Computed properties of CdSnGePAs (P1)

The starting structure is a calculated one from the Alexandria database (agm002122533).

How was it computed?
Our DFT code relaxed the cell in r2SCAN, with our DFT code's soft PAW datasets, plane waves to 500 eV, Gaussian smearing of 0.1 eV. That geometry also served for RPA@r2SCAN (VASP). A copy was also relaxed with PBEsol (our DFT code).

Computing times, on virtual CPUs of a shared AMD EPYC server
Method | k-points | One run
r2SCAN (our DFT code) | 10×8×6 | 4 min on 1 CPU
PBEsol (our DFT code) | 10×8×6 | 2.3 min on 1 CPU
r2SCAN+rVV10 (our DFT code) | 10×8×6 | 2.8 min on 1 CPU
HSE06 (our DFT code) | 8×7×5 | 2.2 min on 4 CPUs
RPA@r2SCAN (VASP) | n/a | not given
One run is the wall time to compute the 5-atom cell from scratch, at fixed geometry with those k-points, plus any analysis of its bands, orbitals and charges, which differs between methods. The RPA's time for a cell covers about twenty starts of its program, on the primitive cell and several k-meshes, which count as one run.

The formation energy's elemental references include orthorhombic P. The RPA's numerical error is about 5 meV per atom in a crystal with a clear gap and 15 in one without, or at times three times that, so it doesn't resolve smaller differences. The density of states is a broadened average over interpolated bands, and can be 20% or more from the value at the Fermi level itself.

Where are the atoms?
Triclinic, P1 (No. 1), with a = 3.903 Å, b = 5.086 Å, c = 6.590 Å, α = 112.7°, β = 90.2°, γ = 91.1°
P (0.769, 0.518, 0.716)
Ge (0.259, 0.230, 0.719)
As (0.270, 0.873, 0.336)
Cd (0.005, 0.003, 0.000)
Sn (0.762, 0.519, 0.324)

What does the calculation predict?
Property | Method and value
Formation energy (eV/atom) | r2SCAN gives −0.056, PBEsol gives −0.015, RPA@r2SCAN gives −0.030
Volume per atom (Å³) | r2SCAN gives 24.14, PBEsol gives 23.55
Bulk modulus (GPa) | r2SCAN gives 58, PBEsol gives 59
Density of states at E_F (states/eV per atom) | r2SCAN gives 0.05, PBEsol gives 0.10
Shear modulus (GPa) | r2SCAN gives 31, PBEsol gives 25
Debye temperature from elasticity (K) | r2SCAN gives 267, PBEsol gives 244

It has no band gap in r2SCAN.

What is known of its stability?
At 0 K, PBEsol finds no imaginary vibration at the zone centre.